Relaxed structures: SrGaSn

In SrGaSn, every Ga atom was replaced by Li or Pb. Each began in the structure of SrGaSn, and the atoms and the lattice relaxed within its symmetry.

SrGaSn (P63/mmc), relaxed in PBEsol (VASP):
{"group": "P6_3/mmc", "cell": {"a": 4.56, "c": 18.296}, "sites": [["Ga", "4f", "1/3", "2/3", 0.1618], ["Sn", "4f", "1/3", "2/3", 0.6168], ["Sr", "2a", 0, 0, 0], ["Sr", "2b", 0, 0, 0.25]]}

SrPbSn (P63/mmc), held on the lattice of SrGaSn, relaxed in PBEsol (VASP):
{"group": "P6_3/mmc", "cell": {"a": 4.556, "c": 18.364}, "sites": [["Pb", "4f", "1/3", "2/3", 0.1527], ["Sn", "4f", "1/3", "2/3", 0.5894], ["Sr", "2a", 0, 0, 0], ["Sr", "2b", 0, 0, 0.25]]}
